Relaxed structures: MgCd2S3

In MgCd2S3, a fraction x of the S atoms was replaced by Te. Every composition used one cell of 12 atoms with 6 of these sites, and the atoms and the lattice relaxed.

MgCd2S3 (Cm), relaxed in r2SCAN (VASP):
{"group": "Cm", "cell": {"a": 7.104, "b": 12.311, "c": 4.108, "beta": 125.33}, "sites": [["Cd", "4b", 0.001, 0.3348, 0.0012], ["Mg", "2a", 0.4978, 0.5, 0.9976], ["S", "2a", 0.2666, 0.5, 0.2664], ["S", "4b", 0.2417, 0.1617, 0.2418]]}

MgCd2S3 (started in Cm), relaxed in PBEsol (VASP) (doubtful: it relaxed to a cell whose proportions differ from the given one's by over 8%):
{"group": "Imm2", "cell": {"a": 4.089, "b": 12.236, "c": 5.754}, "sites": [["Cd", "4d", 0, 0.3345, 0.9993], ["Mg", "2a", 0, 0, 0.0023], ["S", "2b", 0, 0.5, 0.7363], ["S", "4d", 0, 0.1627, 0.7565]]}

MgCd2TeS2 (Cc), relaxed in PBEsol (VASP) (doubtful: it relaxed to a cell whose proportions differ from the given one's by over 8%):
{"group": "Cc", "cell": {"a": 7.313, "b": 12.758, "c": 7.3, "beta": 108.91}, "sites": [["Cd", "4a", 0.2367, 0.1001, 0.9804], ["Cd", "4a", 0.2741, 0.4182, 0.0092], ["Mg", "4a", 0.2368, 0.2678, 0.5105], ["S", "4a", 0.3723, 0.4139, 0.3771], ["S", "4a", 0.3829, 0.2571, 0.8669], ["Te", "4a", 0.3722, 0.0894, 0.381]]}

MgCd2Te2S (Imm2), relaxed in r2SCAN (VASP):
{"group": "Imm2", "cell": {"a": 4.432, "b": 13.381, "c": 6.223}, "sites": [["Cd", "4d", 0, 0.3459, 0.0207], ["Mg", "2a", 0, 0, 0.9557], ["S", "2b", 0, 0.5, 0.2677], ["Te", "4d", 0, 0.1607, 0.2427]]}

Mg2Cd4Te5S (Cm), relaxed in PBEsol (VASP) (doubtful: it relaxed to a cell whose proportions differ from the given one's by over 8%):
{"group": "Cm", "cell": {"a": 7.758, "b": 13.472, "c": 7.757, "beta": 108.9}, "sites": [["Cd", "4b", 0.0036, 0.3336, 0.9959], ["Cd", "4b", 0.0058, 0.1544, 0.4935], ["Mg", "2a", 0.0113, 0, 0.0385], ["Mg", "2a", 0.4648, 0, 0.4871], ["S", "2a", 0.1276, 0, 0.3741], ["Te", "2a", 0.1348, 0.5, 0.8654], ["Te", "4b", 0.1223, 0.3339, 0.3773], ["Te", "4b", 0.1241, 0.1596, 0.8757]]}

MgCd2Te3 (Cm), relaxed in r2SCAN (VASP):
{"group": "Cm", "cell": {"a": 7.988, "b": 13.838, "c": 4.619, "beta": 125.33}, "sites": [["Cd", "4b", 0.4994, 0.1662, 0.9993], ["Mg", "2a", 0.0018, 0, 0.002], ["Te", "2a", 0.243, 0, 0.7431], ["Te", "4b", 0.2532, 0.3355, 0.7531]]}
